Relaxed structures: Pt3S2Se4

Biaxial strain was applied to Pt3S2Se4 in the (0001) plane. Positive strain is tensile. The atoms and the rest of the lattice relaxed, so that the only stress is the imposed one.

Pt3S2Se4 (P3m1), +0.5% biaxial strain in the (0001) plane, relaxed in PBE+D3(BJ):
{"group": "P3m1", "cell": {"a": 3.727, "c": 14.157}, "sites": [["Pt", "1b", "1/3", "2/3", 0.3252], ["Pt", "1b", "1/3", "2/3", 0.6706], ["Pt", "1b", "1/3", "2/3", 0.9982], ["S", "1a", 0, 0, 0.2433], ["S", "1a", 0, 0, 0.9165], ["Se", "1a", 0, 0, 0.5788], ["Se", "1c", "2/3", "1/3", 0.0887], ["Se", "1c", "2/3", "1/3", 0.416], ["Se", "1c", "2/3", "1/3", 0.7626]]}

Pt3S2Se4 (P3m1), +1% biaxial strain in the (0001) plane, relaxed in PBE+D3(BJ):
{"group": "P3m1", "cell": {"a": 3.746, "c": 14.055}, "sites": [["Pt", "1b", "1/3", "2/3", 0.3254], ["Pt", "1b", "1/3", "2/3", 0.6704], ["Pt", "1b", "1/3", "2/3", 0.9982], ["S", "1a", 0, 0, 0.2435], ["S", "1a", 0, 0, 0.9167], ["Se", "1a", 0, 0, 0.5787], ["Se", "1c", "2/3", "1/3", 0.0887], ["Se", "1c", "2/3", "1/3", 0.416], ["Se", "1c", "2/3", "1/3", 0.7624]]}

Pt3S2Se4 (P3m1), +1.5% biaxial strain in the (0001) plane, relaxed in PBE+D3(BJ):
{"group": "P3m1", "cell": {"a": 3.764, "c": 13.957}, "sites": [["Pt", "1b", "1/3", "2/3", 0.3255], ["Pt", "1b", "1/3", "2/3", 0.6702], ["Pt", "1b", "1/3", "2/3", 0.9983], ["S", "1a", 0, 0, 0.2437], ["S", "1a", 0, 0, 0.9169], ["Se", "1a", 0, 0, 0.5787], ["Se", "1c", "2/3", "1/3", 0.0887], ["Se", "1c", "2/3", "1/3", 0.4159], ["Se", "1c", "2/3", "1/3", 0.7622]]}

Pt3S2Se4 (P3m1), +1.5% biaxial strain in the (0001) plane, other dimensions held, relaxed in PBE+D3(BJ):
{"group": "P3m1", "cell": {"a": 3.764, "c": 14.261}, "sites": [["Pt", "1b", "1/3", "2/3", 0.3254], ["Pt", "1b", "1/3", "2/3", 0.6705], ["Pt", "1b", "1/3", "2/3", 0.9982], ["S", "1a", 0, 0, 0.245], ["S", "1a", 0, 0, 0.918], ["Se", "1a", 0, 0, 0.5804], ["Se", "1c", "2/3", "1/3", 0.0871], ["Se", "1c", "2/3", "1/3", 0.4145], ["Se", "1c", "2/3", "1/3", 0.7609]]}
